Relaxed structures: Cd3Zn4O7

In Cd3Zn4O7, one Zn atom in 8 (site 4 of 4) was replaced by Al, Ni or Y. All runs used one cell of 28 atoms, in which the atoms and the lattice relaxed.

Cd3Zn4O7 (Cm), relaxed in r2SCAN:
{"group": "Cm", "cell": {"a": 14.633, "b": 3.345, "c": 8.282, "beta": 111.42}, "sites": [["Cd", "2a", 0.1535, 0, 0.4276], ["Cd", "2a", 0.4185, 0, 0.3026], ["Cd", "2a", 0.4921, 0.5, 0.9891], ["O", "2a", 0.0011, 0, 0.2561], ["O", "2a", 0.0811, 0.5, 0.9611], ["O", "2a", 0.1383, 0, 0.6827], ["O", "2a", 0.2383, 0.5, 0.3799], ["O", "2a", 0.2771, 0, 0.0864], ["O", "2a", 0.338, 0.5, 0.8059], ["O", "2a", 0.433, 0, 0.5761], ["Zn", "2a", 0.0752, 0.5, 0.7201], ["Zn", "2a", 0.2156, 0.5, 0.1279], ["Zn", "2a", 0.276, 0, 0.8487], ["Zn", "2a", 0.362, 0.5, 0.5858]]}

Cd3Zn4O7 (Cm), relaxed in r2SCAN+rVV10:
{"group": "Cm", "cell": {"a": 14.557, "b": 3.332, "c": 8.255, "beta": 111.28}, "sites": [["Cd", "2a", 0.1538, 0, 0.4271], ["Cd", "2a", 0.418, 0, 0.3034], ["Cd", "2a", 0.4915, 0.5, 0.9892], ["O", "2a", 0.0011, 0, 0.2566], ["O", "2a", 0.081, 0.5, 0.9611], ["O", "2a", 0.1382, 0, 0.682], ["O", "2a", 0.2391, 0.5, 0.3795], ["O", "2a", 0.2772, 0, 0.0861], ["O", "2a", 0.3377, 0.5, 0.8057], ["O", "2a", 0.4332, 0, 0.5771], ["Zn", "2a", 0.0755, 0.5, 0.7201], ["Zn", "2a", 0.2155, 0.5, 0.1274], ["Zn", "2a", 0.2758, 0, 0.8484], ["Zn", "2a", 0.3622, 0.5, 0.5863]]}

Al substituting for Zn (site 4 of 4) in Cd3Zn4O7 (Cm), 1 in 8, relaxed in r2SCAN:
28
Lattice="0.0018 -6.6532 0.0034 7.2906 -1.6653 0.0626 -3.006 3.3236 7.6957" pbc="T T T"
Cd 0.099 -6.643 0.046
Cd 0.099 -3.334 0.08
O 6.003 -3.328 0.348
O 5.982 -6.654 0.355
Al 2.827 -4.99 1.21
Zn 2.815 -1.665 1.21
O 1.873 -6.499 1.494
O 1.879 -3.482 1.503
Zn 5.336 -6.671 2.204
Zn 5.355 -3.315 2.202
O 4.186 -4.988 2.375
O 4.285 -1.673 2.504
O -0.322 -4.985 3.235
Zn 0.778 -3.35 3.203
O -0.265 -1.672 3.198
Zn 0.766 0.02 3.194
Cd 3.316 -4.991 4.482
Cd 3.344 -1.667 4.508
O 1.9 -3.316 4.829
O 1.899 -0.016 4.82
Cd -0.836 -1.665 5.36
Cd -0.898 1.659 5.368
O 5.057 -4.969 5.745
O -2.214 -0.03 5.733
Zn 1.52 -3.342 6.768
Zn 1.527 0.009 6.766
O 0.475 1.658 7.084
O 0.446 -1.664 7.237

Al substituting for Zn (site 4 of 4) in Cd3Zn4O7 (Cm), 1 in 8, relaxed in PBEsol (doubtful: it relaxed to a cell whose proportions differ from the given one's by over 8%):
28
Lattice="0.0018 -6.6369 0.0038 7.3002 -1.6612 0.0475 -3.0258 3.3149 7.668" pbc="T T T"
Cd 0.091 -6.626 0.052
Cd 0.094 -3.327 0.083
O 5.99 -6.636 0.341
O 6.014 -3.321 0.337
Al 2.822 -4.978 1.195
Zn 2.815 -1.661 1.19
O 1.862 -6.493 1.483
O 1.869 -3.463 1.491
Zn 5.338 -6.654 2.185
Zn 5.358 -3.308 2.184
O 4.192 -4.976 2.36
O 4.288 -1.669 2.48
O -0.331 -4.973 3.233
Zn 0.771 -3.34 3.196
O -0.278 -1.668 3.204
Zn 0.76 0.019 3.188
Cd 3.319 -4.979 4.45
Cd 3.347 -1.663 4.472
O 1.92 -3.308 4.797
O 1.918 -0.016 4.79
Cd -0.87 -1.662 5.345
Cd -0.924 1.654 5.351
O 5.046 -4.961 5.719
O -2.234 -0.027 5.718
Zn 1.51 -3.332 6.725
Zn 1.519 0.007 6.724
O 0.467 1.653 7.04
O 0.434 -1.661 7.189

Al substituting for Zn (site 4 of 4) in Cd3Zn4O7 (Cm), 1 in 8, relaxed in r2SCAN+rVV10:
28
Lattice="0.002 -6.628 0.0037 7.2523 -1.6592 0.0713 -2.9811 3.3107 7.6758" pbc="T T T"
Cd 0.108 -6.619 0.043
Cd 0.106 -3.32 0.08
O 5.953 -6.63 0.363
O 5.973 -3.314 0.356
Al 2.816 -4.972 1.212
Zn 2.796 -1.659 1.216
O 1.865 -6.477 1.494
O 1.871 -3.467 1.503
Zn 5.306 -6.647 2.207
Zn 5.325 -3.303 2.206
O 4.167 -4.97 2.38
O 4.26 -1.668 2.51
O -0.318 -4.966 3.222
Zn 0.776 -3.337 3.193
O -0.259 -1.666 3.181
Zn 0.764 0.02 3.183
Cd 3.301 -4.972 4.48
Cd 3.329 -1.661 4.512
O 1.882 -3.303 4.823
O 1.881 -0.016 4.814
Cd -0.808 -1.66 5.341
Cd -0.876 1.652 5.351
O 5.041 -4.949 5.732
O -2.19 -0.034 5.716
Zn 1.522 -3.33 6.76
Zn 1.528 0.01 6.757
O 0.477 1.651 7.075
O 0.453 -1.659 7.221

Ni substituting for Zn (site 4 of 4) in Cd3Zn4O7 (Cm), 1 in 8, spin-polarized, relaxed in r2SCAN:
28
Lattice="-0.0018 -6.7626 0.0016 7.2143 -1.6887 0.056 -2.9791 3.3786 7.6893" pbc="T T T"
Cd 0.102 -3.371 0.082
Cd 0.078 -0.011 0.069
O 5.954 -6.752 0.343
O 5.933 -3.388 0.348
Ni 2.69 -5.081 1.224
Zn 2.82 -1.686 1.181
O 1.799 -3.343 1.508
O 1.774 -0.043 1.502
Zn 5.288 -6.743 2.193
Zn 5.27 -3.397 2.199
O 4.225 -5.075 2.45
O 4.303 -1.682 2.486
O -0.273 -5.064 3.242
Zn 0.762 -3.367 3.197
Zn 0.739 -0.018 3.192
O -0.307 -1.701 3.269
Cd 3.262 -5.078 4.447
Cd 3.296 -1.685 4.444
O 1.918 -3.367 4.809
O 1.902 -0.014 4.804
Cd -0.893 -1.697 5.389
Cd -0.877 1.693 5.356
O -2.208 0.006 5.713
O 4.984 -5.079 5.753
Zn 1.5 -3.363 6.76
Zn 1.487 -0.018 6.757
O 0.521 1.695 7.037
O 0.474 -1.694 7.111

Ni substituting for Zn (site 4 of 4) in Cd3Zn4O7 (Cm), 1 in 8, spin-polarized, relaxed in PBEsol (doubtful: it relaxed to a cell whose proportions differ from the given one's by over 8%):
28
Lattice="-0.0008 -6.7129 0.0026 7.2446 -1.6773 0.0431 -3.0058 3.3531 7.6637" pbc="T T T"
Cd 0.101 -3.353 0.087
Cd 0.082 -0.004 0.07
O 5.971 -6.705 0.333
O 5.962 -3.363 0.333
Ni 2.744 -5.041 1.201
Zn 2.805 -1.675 1.175
O 1.811 -3.36 1.499
O 1.792 0.001 1.489
Zn 5.306 -6.707 2.178
Zn 5.298 -3.362 2.179
O 4.226 -5.036 2.422
O 4.3 -1.675 2.465
O -0.297 -5.028 3.243
Zn 0.761 -3.354 3.19
Zn 0.743 -0.006 3.182
O -0.306 -1.688 3.25
Cd 3.276 -5.04 4.425
Cd 3.31 -1.676 4.424
O 1.928 -3.344 4.787
O 1.915 -0.015 4.779
Cd -0.911 1.679 5.348
Cd -0.914 -1.684 5.361
O 4.99 -5.036 5.725
O -2.233 -0.002 5.703
Zn 1.497 -3.35 6.722
Zn 1.49 -0.011 6.718
O 0.497 1.678 7.013
O 0.453 -1.682 7.09

Ni substituting for Zn (site 4 of 4) in Cd3Zn4O7 (Cm), 1 in 8, spin-polarized, relaxed in r2SCAN+rVV10:
28
Lattice="-0.002 -6.7481 0.0019 7.1591 -1.6849 0.0678 -2.9436 3.3709 7.6715" pbc="T T T"
Cd 0.114 -3.362 0.081
Cd 0.085 -0.012 0.066
O 5.913 -6.735 0.352
O 5.89 -3.382 0.358
Ni 2.663 -5.072 1.233
Zn 2.809 -1.682 1.185
O 1.796 -3.333 1.51
O 1.767 -0.047 1.502
Zn 5.248 -6.726 2.198
Zn 5.227 -3.392 2.204
O 4.191 -5.065 2.46
O 4.278 -1.677 2.495
O -0.262 -5.052 3.225
Zn 0.761 -3.358 3.188
Zn 0.733 -0.02 3.183
O -0.302 -1.699 3.255
Cd 3.273 -1.681 4.446
Cd 3.234 -5.068 4.452
O 1.896 -3.357 4.809
O 1.877 -0.017 4.803
Cd -0.848 1.69 5.337
Cd -0.866 -1.695 5.373
O 4.957 -5.07 5.746
O -2.177 0.008 5.694
Zn 1.5 -3.353 6.757
Zn 1.485 -0.022 6.754
O 0.53 1.692 7.026
O 0.475 -1.691 7.107

Y substituting for Zn (site 4 of 4) in Cd3Zn4O7 (Cm), 1 in 8, relaxed in r2SCAN:
28
Lattice="0.0008 -6.7744 0.0055 7.4444 -1.6945 0.0045 -3.1316 3.3812 7.7717" pbc="T T T"
Cd 7.403 -5.059 0.058
Cd -0.047 -0.032 0.115
O 6.053 -6.771 0.326
O 6.013 -3.401 0.329
Zn 2.862 -1.698 1.144
Y 2.88 -5.085 1.152
O 1.714 -3.303 1.503
O 1.726 -0.092 1.521
Zn 5.52 -6.825 2.229
Zn 5.491 -3.341 2.228
O 4.385 -1.69 2.439
O 4.502 -5.088 2.559
O -0.286 -5.092 3.323
Zn 0.731 -3.367 3.269
O -0.323 -1.687 3.326
Zn 0.753 -0.025 3.286
Cd 3.392 -1.7 4.432
Cd 3.456 -5.083 4.554
O 2.026 -3.413 4.767
O 2.038 0.017 4.778
Cd -1.061 -1.684 5.4
Cd -1.009 1.687 5.441
O 5.082 -1.684 5.815
O -2.308 -3.393 5.903
Zn 1.551 -3.44 6.681
Zn 1.53 0.041 6.677
O 0.54 -1.703 6.942
O 0.474 1.691 7.086

Y substituting for Zn (site 4 of 4) in Cd3Zn4O7 (Cm), 1 in 8, relaxed in PBEsol (doubtful: it relaxed to a cell whose proportions differ from the given one's by over 8%):
28
Lattice="0.0011 -6.7553 0.0052 7.4338 -1.69 -0.0016 -3.1335 3.3722 7.7445" pbc="T T T"
Cd 7.396 -5.046 0.053
Cd -0.043 -0.029 0.108
O 6.054 -6.752 0.318
O 6.017 -3.39 0.32
Y 2.864 -5.07 1.145
Zn 2.851 -1.693 1.137
O 1.706 -3.294 1.496
O 1.716 -0.091 1.511
Zn 5.508 -6.804 2.215
Zn 5.479 -3.333 2.213
O 4.375 -1.685 2.426
O 4.487 -5.074 2.536
O -0.293 -5.077 3.32
Zn 0.727 -3.358 3.262
O -0.33 -1.683 3.324
Zn 0.747 -0.024 3.277
Cd 3.391 -1.695 4.411
Cd 3.449 -5.069 4.523
O 2.032 -3.401 4.746
O 2.044 0.015 4.756
Cd -1.068 -1.68 5.387
Cd -1.016 1.681 5.424
O 5.071 -1.679 5.792
O -2.312 -3.385 5.875
Zn 1.525 0.04 6.649
Zn 1.544 -3.428 6.654
O 0.532 -1.698 6.918
O 0.468 1.687 7.056

Y substituting for Zn (site 4 of 4) in Cd3Zn4O7 (Cm), 1 in 8, relaxed in r2SCAN+rVV10:
28
Lattice="0.0009 -6.7471 0.0064 7.4157 -1.6877 0.0067 -3.1175 3.3667 7.7461" pbc="T T T"
Cd 7.377 -5.039 0.062
Cd -0.046 -0.032 0.122
O 6.026 -6.742 0.328
O 5.986 -3.39 0.333
Y 2.875 -5.065 1.149
Zn 2.851 -1.692 1.14
O 1.708 -3.289 1.497
O 1.721 -0.094 1.517
Zn 5.496 -6.799 2.227
Zn 5.466 -3.328 2.226
O 4.365 -1.683 2.435
O 4.489 -5.068 2.562
O -0.283 -5.072 3.307
Zn 0.728 -3.355 3.255
O -0.32 -1.68 3.31
Zn 0.752 -0.024 3.274
Cd 3.377 -1.694 4.42
Cd 3.447 -5.063 4.547
O 2.014 -3.402 4.75
O 2.029 0.018 4.763
Cd -1.053 -1.676 5.379
Cd -0.998 1.681 5.417
O 5.063 -1.675 5.797
O -2.294 -3.379 5.892
Zn 1.547 -3.428 6.659
Zn 1.527 0.041 6.655
O 0.541 -1.697 6.915
O 0.473 1.684 7.063
